Relaxed structures from a DFT study of 2H-MoSe2 (P63/mmc) with Ta on 2% of the Mo sites (3.2×10²⁰ cm⁻³); bulk layered crystal, periodic array of neutral dopants, at the undoped r2SCAN+rVV10 lattice

They can include metastable forms, forms that only their symmetry keeps from distorting, and reference structures, such as a clean host or a free molecule. Many lattices were held, and may come from another functional.

A doped cell (49 Mo, 100 Se and 1 Ta atoms), relaxed in r2SCAN+rVV10 on the undoped crystal's lattice:
150
Lattice="0 0 -13.0926 8.2634 -14.3126 0 -16.5267 0 0" pbc="T T T"
Se -6.581 -13.375 -11.492
Se -3.294 -13.361 -11.479
Se 0 -13.362 -11.481
Se 3.294 -13.361 -11.479
Se 6.581 -13.375 -11.492
Se -8.263 -10.462 -11.492
Se -4.957 -10.495 -11.474
Se -1.652 -10.497 -11.478
Se 1.652 -10.497 -11.478
Se 4.957 -10.495 -11.474
Se -9.919 -7.622 -11.479
Se -6.608 -7.622 -11.479
Se -3.306 -7.632 -11.478
Se 0 -7.633 -11.478
Se 3.306 -7.632 -11.478
Se -11.565 -4.769 -11.481
Se -8.263 -4.768 -11.48
Se -4.961 -4.769 -11.481
Se -1.654 -4.771 -11.478
Se 1.654 -4.771 -11.478
Se -13.213 -1.917 -11.479
Se -9.913 -1.91 -11.48
Se -6.614 -1.91 -11.48
Se -3.314 -1.917 -11.479
Se 0 -1.909 -11.474
Ta -8.263 -12.404 -9.819
Mo -4.934 -12.407 -9.819
Mo -1.646 -12.408 -9.819
Mo 1.646 -12.408 -9.819
Mo 4.934 -12.407 -9.819
Mo -9.926 -9.52 -9.819
Mo -6.601 -9.52 -9.819
Mo -3.304 -9.541 -9.819
Mo 0 -9.543 -9.819
Mo 3.304 -9.541 -9.819
Mo -11.569 -6.671 -9.819
Mo -8.263 -6.672 -9.819
Mo -4.958 -6.671 -9.819
Mo -1.654 -6.679 -9.819
Mo 1.654 -6.679 -9.819
Mo -13.215 -3.821 -9.819
Mo -9.914 -3.815 -9.819
Mo -6.613 -3.815 -9.819
Mo -3.312 -3.821 -9.819
Mo 0 -3.818 -9.819
Mo -14.86 -0.973 -9.819
Mo -11.562 -0.958 -9.819
Mo -8.263 -0.957 -9.819
Mo -4.964 -0.958 -9.819
Mo -1.667 -0.973 -9.819
Se -3.294 -13.361 -8.16
Se 0 -13.362 -8.158
Se 3.294 -13.361 -8.16
Se -4.957 -10.495 -8.165
Se -1.652 -10.497 -8.161
Se 1.652 -10.497 -8.161
Se 4.957 -10.495 -8.165
Se -9.919 -7.622 -8.16
Se -6.608 -7.622 -8.16
Se -3.306 -7.632 -8.161
Se 0 -7.633 -8.161
Se 3.306 -7.632 -8.161
Se -11.565 -4.769 -8.158
Se -8.263 -4.768 -8.159
Se -4.961 -4.769 -8.158
Se -1.654 -4.771 -8.161
Se 1.654 -4.771 -8.161
Se -13.213 -1.917 -8.16
Se -9.913 -1.91 -8.159
Se -6.614 -1.91 -8.159
Se -3.314 -1.917 -8.16
Se 0 -1.909 -8.165
Se -6.581 -13.375 -8.147
Se 6.581 -13.375 -8.147
Se -8.263 -10.462 -8.147
Se -8.263 -12.404 -4.934
Se -4.958 -12.404 -4.933
Se -1.653 -12.404 -4.933
Se 1.653 -12.404 -4.933
Se 4.958 -12.404 -4.933
Se -9.916 -9.542 -4.933
Se -6.61 -9.542 -4.933
Se -3.305 -9.542 -4.933
Se 0 -9.542 -4.933
Se 3.305 -9.542 -4.933
Se -11.569 -6.679 -4.933
Se -8.263 -6.68 -4.933
Se -4.958 -6.679 -4.933
Se -1.653 -6.679 -4.933
Se 1.653 -6.679 -4.933
Se -13.222 -3.817 -4.933
Se -9.916 -3.817 -4.933
Se -6.611 -3.817 -4.933
Se -3.305 -3.817 -4.933
Se 0 -3.817 -4.933
Se -14.874 -0.954 -4.933
Se -11.569 -0.954 -4.933
Se -8.263 -0.954 -4.933
Se -4.958 -0.954 -4.933
Se -1.652 -0.954 -4.933
Mo -6.611 -13.358 -3.273
Mo -3.306 -13.358 -3.273
Mo 0 -13.358 -3.273
Mo 3.306 -13.358 -3.273
Mo 6.611 -13.358 -3.273
Mo -8.263 -10.496 -3.273
Mo -4.958 -10.496 -3.273
Mo -1.653 -10.496 -3.273
Mo 1.653 -10.496 -3.273
Mo 4.958 -10.496 -3.273
Mo -9.916 -7.634 -3.273
Mo -6.611 -7.634 -3.273
Mo -3.305 -7.633 -3.273
Mo 0 -7.633 -3.273
Mo 3.305 -7.633 -3.273
Mo -11.569 -4.771 -3.273
Mo -8.263 -4.771 -3.273
Mo -4.958 -4.771 -3.273
Mo -1.652 -4.771 -3.273
Mo 1.652 -4.771 -3.273
Mo -13.222 -1.908 -3.273
Mo -9.916 -1.908 -3.273
Mo -6.611 -1.908 -3.273
Mo -3.305 -1.908 -3.273
Mo 0 -1.909 -3.273
Se -8.263 -12.404 -1.613
Se -4.958 -12.404 -1.613
Se -1.653 -12.404 -1.613
Se 1.653 -12.404 -1.613
Se 4.958 -12.404 -1.613
Se -9.916 -9.542 -1.613
Se -6.61 -9.542 -1.613
Se -3.305 -9.542 -1.613
Se 0 -9.542 -1.613
Se 3.305 -9.542 -1.613
Se -11.569 -6.679 -1.613
Se -8.263 -6.68 -1.613
Se -4.958 -6.679 -1.613
Se -1.653 -6.679 -1.613
Se 1.653 -6.679 -1.613
Se -13.222 -3.817 -1.613
Se -9.916 -3.817 -1.613
Se -6.611 -3.817 -1.613
Se -3.305 -3.817 -1.613
Se 0 -3.817 -1.613
Se -14.874 -0.954 -1.613
Se -11.569 -0.954 -1.613
Se -8.263 -0.954 -1.613
Se -4.958 -0.954 -1.613
Se -1.652 -0.954 -1.613
